Relaxed structures: Ga8P3As5

One point defect at a time was put into Ga8P3As5: As vacancy (site 2 of 5); P-on-As antisite (site 2 of 5). The perfect cell has 32 atoms. Its lattice was held, and the atoms relaxed.

Ga8P3As5 (Cm), relaxed in r2SCAN+D3(BJ)-ATM:
{"group": "Cm", "cell": {"a": 25.783, "b": 3.937, "c": 6.813, "beta": 95.03}, "sites": [["As", "2a", 0.0316, 0, 0.3424], ["As", "2a", 0.1563, 0, 0.7188], ["As", "2a", 0.2809, 0, 0.0949], ["As", "2a", 0.4062, 0.5, 0.965], ["As", "2a", 0.4064, 0, 0.4723], ["Ga", "2a", 0.0011, 0, 0.9924], ["Ga", "2a", 0.0016, 0.5, 0.5091], ["Ga", "2a", 0.1246, 0.5, 0.8814], ["Ga", "2a", 0.1263, 0, 0.3691], ["Ga", "2a", 0.2482, 0.5, 0.2541], ["Ga", "2a", 0.251, 0, 0.7451], ["Ga", "2a", 0.3717, 0.5, 0.6219], ["Ga", "2a", 0.3757, 0, 0.1268], ["P", "2a", 0.0324, 0.5, 0.8462], ["P", "2a", 0.1562, 0.5, 0.2189], ["P", "2a", 0.2798, 0.5, 0.5916]]}

A neutral As vacancy (site 2 of 5) in Ga8P3As5 (Cm), 32-atom cell, relaxed in r2SCAN:
31
Lattice="0.6052 -3.9498 -6.8147 -0.6052 -3.9498 6.8147 -12.9443 1.9749 0.006" pbc="T T T"
Ga -6.004 -3.931 -5.078
As -3.529 -3.971 -4.925
Ga -9.231 -1.977 -4.292
P -6.872 -1.972 -4.015
As -10.271 -3.889 -3.191
Ga -3.027 -3.958 -2.516
As -0.564 -3.98 -2.402
Ga -6.297 -1.977 -1.693
Ga -6.353 -5.867 -1.647
P -3.939 -5.91 -1.485
P -3.919 -1.986 -1.505
Ga -9.774 -0.116 -0.767
Ga -9.989 -3.658 -0.719
As -7.414 -3.87 -0.609
As -7.283 -0.006 -0.62
Ga -12.604 -2.085 -0.084
Ga -0.03 -0.054 0.052
As -10.546 -5.902 0.201
Ga -3.241 -5.908 0.786
Ga -3.223 -2.029 0.768
P -0.821 -2.112 0.938
P -0.85 -5.917 0.981
Ga -6.67 -3.946 1.725
As -4.22 -3.955 1.896
P -7.46 -1.954 2.82
Ga -9.786 -1.944 2.921
Ga -0.356 -2.018 3.246
Ga -0.357 -5.921 3.288
As -10.852 -3.978 3.609
Ga -3.673 -3.944 4.288
As -1.228 -3.959 4.462

A neutral As vacancy (site 2 of 5) in Ga8P3As5 (Cm), 32-atom cell, relaxed in PBEsol:
31
Lattice="0.6005 -3.9442 -6.8002 -0.6005 -3.9442 6.8002 -12.9151 1.9721 -0.0004" pbc="T T T"
Ga -5.988 -3.926 -5.072
As -3.51 -3.965 -4.918
Ga -9.207 -1.975 -4.3
P -6.852 -1.972 -4.007
As -10.251 -3.874 -3.185
Ga -3.024 -3.954 -2.508
As -0.56 -3.974 -2.401
Ga -6.285 -1.976 -1.688
Ga -6.356 -5.86 -1.641
P -3.941 -5.902 -1.482
P -3.911 -1.982 -1.505
Ga -9.986 -3.619 -0.711
Ga -9.787 -0.164 -0.747
As -7.419 -3.862 -0.61
As -7.287 -0.013 -0.62
Ga -12.543 -2.075 -0.1
Ga -0.022 -0.05 0.059
As -10.508 -5.891 0.177
Ga -3.224 -5.895 0.779
Ga -3.206 -2.028 0.76
P -0.808 -2.116 0.923
P -0.836 -5.896 0.966
Ga -6.657 -3.943 1.716
As -4.207 -3.949 1.889
P -7.432 -1.953 2.812
Ga -9.759 -1.943 2.925
Ga -0.356 -2.016 3.229
Ga -0.358 -5.907 3.273
As -10.828 -3.983 3.603
Ga -3.667 -3.936 4.28
As -1.222 -3.95 4.457

A neutral As vacancy (site 2 of 5) in Ga8P3As5 (Cm), 32-atom cell, relaxed in r2SCAN+D3(BJ)-ATM:
31
Lattice="0.5987 -3.9372 -6.7868 -0.5987 -3.9372 6.7868 -12.8913 1.9686 -0.0018" pbc="T T T"
Ga -5.977 -3.918 -5.062
As -3.509 -3.96 -4.909
Ga -9.195 -1.97 -4.282
P -6.844 -1.966 -4.003
As -10.233 -3.874 -3.181
Ga -3.016 -3.946 -2.507
As -0.56 -3.969 -2.391
Ga -6.274 -1.969 -1.688
Ga -6.34 -5.845 -1.641
P -3.932 -5.89 -1.481
P -3.904 -1.98 -1.502
Ga -9.748 -0.131 -0.76
Ga -9.961 -3.636 -0.715
As -7.396 -3.852 -0.607
As -7.261 -0.007 -0.619
Ga -12.52 -2.083 -0.098
Ga -0.03 -0.055 0.052
As -10.501 -5.883 0.19
Ga -3.222 -5.887 0.779
Ga -3.201 -2.025 0.76
P -0.807 -2.114 0.927
P -0.839 -5.894 0.97
Ga -6.642 -3.932 1.715
As -4.201 -3.942 1.885
P -7.426 -1.946 2.804
Ga -9.745 -1.937 2.905
Ga -0.354 -2.013 3.229
Ga -0.356 -5.902 3.272
As -10.807 -3.967 3.59
Ga -3.66 -3.93 4.269
As -1.223 -3.946 4.443

A neutral P-on-As antisite (site 2 of 5) in Ga8P3As5 (Cm), 32-atom cell, relaxed in r2SCAN:
32
Lattice="0.6052 -3.9498 -6.8147 -0.6052 -3.9498 6.8147 -12.9443 1.9749 0.006" pbc="T T T"
Ga 0.574 -3.949 -6.76
Ga -6.036 -3.95 -5.075
As -3.593 -3.951 -4.896
Ga -9.25 -1.975 -4.234
P -6.886 -1.976 -4.029
As -10.235 -3.95 -3.21
Ga -3.041 -3.952 -2.507
As -0.602 -3.951 -2.322
Ga -6.272 -1.975 -1.728
P -3.93 -5.924 -1.492
P -3.909 -1.975 -1.489
Ga -9.672 -3.909 -0.837
Ga -9.671 -0.041 -0.836
As -7.232 -3.941 -0.641
As -7.229 -0.008 -0.639
Ga -12.914 -1.975 0.062
As -10.537 -5.924 0.241
P -10.536 -1.975 0.242
Ga -3.29 -5.919 0.804
Ga -3.283 -1.981 0.808
P -0.917 -5.916 1.044
P -0.913 -1.984 1.046
Ga -6.651 -3.949 1.739
As -4.215 -3.949 1.917
Ga -9.873 -1.975 2.533
P -7.508 -1.974 2.773
Ga -0.339 -5.927 3.346
Ga -0.335 -1.973 3.346
As -10.841 -3.949 3.604
Ga -3.653 -3.947 4.302
As -1.219 -3.948 4.483
Ga -6.908 -1.975 5.082

A neutral P-on-As antisite (site 2 of 5) in Ga8P3As5 (Cm), 32-atom cell, relaxed in PBEsol:
32
Lattice="0.6005 -3.9442 -6.8002 -0.6005 -3.9442 6.8002 -12.9151 1.9721 -0.0004" pbc="T T T"
Ga 0.57 -3.944 -6.742
Ga -6.025 -3.945 -5.067
As -3.585 -3.945 -4.888
Ga -9.226 -1.973 -4.226
P -6.869 -1.973 -4.022
As -10.215 -3.945 -3.211
Ga -3.036 -3.947 -2.501
As -0.601 -3.946 -2.315
Ga -6.256 -1.972 -1.727
P -3.924 -5.916 -1.491
P -3.9 -1.972 -1.488
Ga -9.654 -3.902 -0.84
Ga -9.654 -0.042 -0.84
As -7.218 -3.935 -0.643
As -7.215 -0.009 -0.642
Ga -12.882 -1.973 0.058
As -10.511 -5.916 0.239
P -10.512 -1.972 0.239
Ga -3.283 -5.91 0.798
Ga -3.275 -1.979 0.802
P -0.917 -5.907 1.038
P -0.911 -1.982 1.04
Ga -6.637 -3.944 1.732
As -4.204 -3.944 1.912
Ga -9.845 -1.972 2.523
P -7.487 -1.971 2.764
Ga -0.341 -5.919 3.335
Ga -0.336 -1.97 3.335
As -10.817 -3.943 3.589
Ga -3.644 -3.941 4.293
As -1.212 -3.942 4.474
Ga -6.891 -1.972 5.067

A neutral P-on-As antisite (site 2 of 5) in Ga8P3As5 (Cm), 32-atom cell, relaxed in r2SCAN+D3(BJ)-ATM:
32
Lattice="0.5987 -3.9372 -6.7868 -0.5987 -3.9372 6.7868 -12.8913 1.9686 -0.0018" pbc="T T T"
Ga 0.567 -3.937 -6.732
Ga -6.014 -3.938 -5.058
As -3.58 -3.938 -4.879
Ga -9.214 -1.969 -4.222
P -6.86 -1.97 -4.017
As -10.195 -3.938 -3.204
Ga -3.03 -3.94 -2.498
As -0.601 -3.939 -2.312
Ga -6.247 -1.969 -1.725
P -3.915 -5.905 -1.488
P -3.894 -1.969 -1.485
Ga -9.634 -3.896 -0.839
Ga -9.632 -0.041 -0.839
As -7.203 -3.929 -0.642
As -7.2 -0.008 -0.641
Ga -12.861 -1.969 0.054
As -10.493 -5.906 0.234
P -10.493 -1.969 0.236
Ga -3.276 -5.9 0.799
Ga -3.269 -1.975 0.802
P -0.913 -5.897 1.038
P -0.909 -1.978 1.04
Ga -6.623 -3.937 1.728
As -4.196 -3.937 1.907
Ga -9.83 -1.968 2.517
P -7.475 -1.967 2.758
Ga -0.337 -5.908 3.332
Ga -0.333 -1.966 3.332
As -10.795 -3.937 3.583
Ga -3.636 -3.934 4.282
As -1.211 -3.936 4.464
Ga -6.878 -1.968 5.057
